Relaxed structures: HfZrTiN3

In HfZrTiN3, one N atom in 15 (site 2 of 3) was replaced by C or O. All runs used one cell of 30 atoms, in which the atoms and the lattice relaxed.

HfZrTiN3 (C2), relaxed in PBEsol (VASP):
{"group": "C2", "cell": {"a": 5.432, "b": 9.402, "c": 3.137, "beta": 125.25}, "sites": [["Hf", "2a", 0, 0.3322, 0], ["N", "2b", 0, 0.1716, 0.5], ["N", "2b", 0, 0.5019, 0.5], ["N", "2b", 0, 0.8261, 0.5], ["Ti", "2a", 0, 0.6655, 0], ["Zr", "2a", 0, 0.0027, 0]]}

C substituting for N (site 2 of 3) in HfZrTiN3 (C2), 1 in 15, relaxed in PBEsol (VASP):
30
Lattice="-4.709 -2.2205 -4.7076 -4.709 -2.2205 4.7076 -6.2841 4.4526 0" pbc="T T T"
N -7.861 0.011 -4.685
Ti -6.302 -0.008 -3.15
N -6.279 -2.219 -3.086
Ti -9.421 0.007 -3.13
N -9.421 2.222 -3.096
Hf -7.857 -2.229 -1.584
Hf -4.702 -2.21 -1.584
N -10.998 0.023 -1.635
N -7.845 -0.009 -1.635
N -4.723 0.005 -1.64
Hf -7.841 2.225 -1.582
N -9.417 -2.21 0.022
N -6.279 -2.219 0
Zr -12.555 0.013 0.029
Zr -9.421 0.007 0.011
Zr -6.288 0.001 0.029
Zr -3.124 0 0.003
Zr -0.016 0.002 0.003
N -9.426 2.224 0.022
N -6.273 2.223 0.023
Ti -7.804 -2.222 1.594
Ti -4.754 -2.216 1.594
N -10.983 0.001 1.608
N -7.86 0.013 1.608
N -4.712 0.012 1.612
Ti -7.831 2.242 1.557
C -6.279 -2.219 3.066
Hf -9.421 0.007 3.125
Hf -6.293 0.01 3.126
N -9.41 2.229 3.067

O substituting for N (site 2 of 3) in HfZrTiN3 (C2), 1 in 15, relaxed in PBEsol (VASP):
30
Lattice="-4.7093 -2.2203 -4.7113 -4.7093 -2.2203 4.7113 -6.2728 4.4271 0" pbc="T T T"
N -7.844 -0.007 -4.695
Zr -10.951 2.2 -4.643
Ti -9.415 -0.008 -3.185
Ti -6.247 0.002 -3.16
N -6.278 -2.222 -3.096
N -9.404 2.224 -3.081
Hf -7.845 -2.213 -1.579
N -10.979 -0.018 -1.641
N -7.851 0.002 -1.641
N -4.693 -0.007 -1.632
Hf -10.985 2.197 -1.579
Hf -7.852 2.156 -1.565
N -9.432 -2.232 0
Zr -12.563 -0.007 0.031
Zr -9.415 -0.008 0.044
Zr -6.267 -0.01 0.031
N -9.397 2.216 0
N -6.277 2.211 0.016
N -6.278 -2.222 0.057
Zr -3.169 0.004 0.069
Ti -7.96 -2.221 1.477
Ti -10.869 2.205 1.477
N -11 0.007 1.629
N -7.83 -0.023 1.629
N -4.716 -0.019 1.63
Ti -7.873 2.202 1.551
O -6.278 -2.222 3.08
Hf -9.415 -0.008 3.126
Hf -6.268 0.048 3.146
N -9.428 2.211 3.079
